Computed properties of VMoWReSe8 (Pmm2)

This crystal was modelled from TaMo2ReSe8 (Pmm2; itself made from MoSe2 by substitution) by replacing 50% of the Mo by W in an ordered pattern, then replacing Ta by V.

How was it computed?
Our DFT code relaxed the cell in r2SCAN+D3(BJ), with our DFT code's soft PAW datasets, plane waves to 500 eV, Gaussian smearing of 0.1 eV. That geometry also served for the hybrid HSEsol+SOC (our DFT code). A copy was also relaxed with the hybrid HSE06+D3(BJ) (our DFT code) and rVV10 (VASP).

Computing times, on virtual CPUs of a shared AMD EPYC server
Method | k-points | One run
r2SCAN+D3(BJ) (our DFT code) | 10×3×6 | 2.7 min on 1 CPU
r2SCAN+D3(BJ) (GPAW) | 10×3×6 | not given
rVV10 (VASP) | 10×3×6 | not given
OFR2 (VASP) | 10×3×6 | not given
SCAN (GPAW) | 10×3×6 | not given
HSEsol+SOC (our DFT code) | 10×3×6 | 11 min on 16 CPUs
HSE06+D3(BJ) (our DFT code) | 10×3×6 | 1.9 min on 8 CPUs
PBEsol+DMFT (w2dynamics) | 10×6×4 | not given
One run is the wall time to compute the 12-atom cell from scratch, at fixed geometry with those k-points, plus any analysis of its bands, orbitals and charges, which differs between methods. DMFT's k-points and times are for primitive cells, which can have fewer atoms, and one run covers its bands and all the iterations of its loop.

HSE06+D3(BJ) (our DFT code): In tests on layered crystals, this functional made a layer's own lattice about 1% too small, and put the layers about 3% too close. HSE06+D3(BJ) tends to make a metal's bands too wide and its moments too large, so a GGA is often nearer to measurement. HSEsol+SOC tends to make a metal's bands too wide and its moments too large, so a GGA is often nearer to measurement. HSEsol is HSE06's screened hybrid on PBEsol in place of PBE. The density of states is a broadened average over interpolated bands, and can be 20% or more from the value at the Fermi level itself.

Where are the atoms?
data_VMoWReSe8
_symmetry_space_group_name_H-M 'Pmm2'
_symmetry_Int_Tables_number 25
_cell_length_a 3.317
_cell_length_b 12.626
_cell_length_c 5.729
_cell_angle_alpha 90
_cell_angle_beta 90
_cell_angle_gamma 90
loop_
_atom_site_label
_atom_site_fract_x
_atom_site_fract_y
_atom_site_fract_z
Se1 0.5 0.3723 0.6626
Se2 0 0.1266 0.8299
Se3 0 0.3737 0.174
Se4 0.5 0.1326 0.3333
W1 0 0.5 0.8364
Mo1 0 0 0.1765
V1 0.5 0.5 0.3323
Re1 0.5 0 0.6552

What does the calculation predict?
Property | r2SCAN+D3(BJ) | HSE06+D3(BJ) | rVV10 | HSEsol+SOC
Formation energy (eV/atom) | −0.587 | −0.595 | −0.433 | n/a
Volume per atom (Å³) | 20.00 | 18.24 | 21.05 | n/a
Density of states within 0.4 eV of E_F (states/eV per atom) | 0.42 | 0.29 | 0.49 | 0.29

It has no band gap in r2SCAN+D3(BJ). It has none in HSEsol+SOC or HSE06+D3(BJ) either. Local-orbital vdW-DF in the program SIESTA disagrees on the volume per atom, giving 22.95 Å³. Dynamical mean-field theory (PBEsol+DMFT in w2dynamics; U = 4.9 eV and J = 0.64 eV on V d; a static U of 3 eV on Se p) describes the paramagnet at 600 K. Such results depend on U and J, and some true Mott insulators stay metals. The paramagnet is a Fermi liquid. It has a mass enhancement of 1.1 and no large unscreened d moment.